Computed properties of FeCo4Pt (F-43m)

FeCo4Pt was modelled from NbCo4Pt (F-43m) by replacing Nb by Fe.

The geometry is from PBEsol (our DFT code, 420 eV cutoff) under symmetry constraints. Values from the hybrid HSE06 (our DFT code), the machine-learned potential MACE-MPA-0 and r2SCAN (our DFT code) follow a separate relaxation.

Computing times, on virtual CPUs of a shared AMD EPYC server
Method | k-points | One run
PBEsol (our DFT code) | 10×10×10 | 48 s on 1 CPU
r2SCAN (our DFT code) | 10×10×10 | 42 s on 1 CPU
TM (VASP) | 10×10×10 | not given
HSE06 (our DFT code) | 8×8×8 | 58 s on 12 CPUs
MACE-MPA-0 | n/a | under 1 s on 1 CPU
PBEsol+DMFT (w2dynamics) | 16×16×16 | not given
One run is the wall time to compute the 6-atom cell from scratch, at fixed geometry with those k-points, plus any analysis of its bands, orbitals and charges, which differs between methods. DMFT's k-points and times are for primitive cells, which can have fewer atoms, and one run covers its bands and all the iterations of its loop.

HSE06 tends to make a metal's bands too wide and its moments too large, so a GGA is often nearer to measurement. The density of states is a broadened average over interpolated bands, and can be 20% or more from the value at the Fermi level itself. Bulk FeCo4Pt was computed with parallel spins. At its relaxed geometry under PBEsol, one antiparallel start ends about 175 meV per magnetic atom higher, and no other order was tried. A review of the runs doubts the highest phonon at Γ from HSE06 (our DFT code), as the run may have ended in a false, metastable or unconverged electronic or spin state.

Property | PBEsol | HSE06 | MACE-MPA-0 | r2SCAN
Formation energy (eV/atom) | 0.052 | −0.219 | 0.013 | −0.054
Spin moment per atom (μB) | 1.68 | 1.88 | n/a | 1.83
Volume per atom (Å³) | 11.64 | 12.75 | 12.20 | 11.99
Bulk modulus (GPa) | 229 | n/a | 226 | 211
Density of states at E_F (states/eV per atom) | 1.31 | 0.50 | n/a | 0.81
Shear modulus (GPa) | 83 | n/a | 99 | 77
Debye temperature from elasticity (K) | 395 | n/a | 434 | 382
Highest phonon at Γ (cm⁻¹) | 401 | 383 | 365 | 388

It has no band gap in PBEsol, and the states at the Fermi level are mainly Co d. It has none in HSE06 either. Dynamical mean-field theory (PBEsol+DMFT in w2dynamics; U = 7.3 eV and J = 0.88 eV on Co d; U = 6.6 eV and J = 0.82 eV on Fe d) describes the paramagnet at 600 K. Such results depend on U and J. The paramagnet is a metal whose carriers scatter off the localised d electrons of Fe, so no mass enhancement is given. It has unscreened d moments of up to 2.6 μB.

At 0 K, PBEsol finds no imaginary vibration at the zone centre, though HSE06 finds it unstable, with imaginary vibration at the zone centre (down to 244i cm⁻¹). In PBEsol it is unstable against its elements.

{"space_group": "F-43m (No. 216)", "abc_angstrom": [6.537, 6.537, 6.537], "angles": [90, 90, 90], "sites": [["Co", "16e", 0.125, 0.125, 0.625], ["Fe", "4a", 0, 0, 0], ["Pt", "4c", 0.25, 0.25, 0.25]]}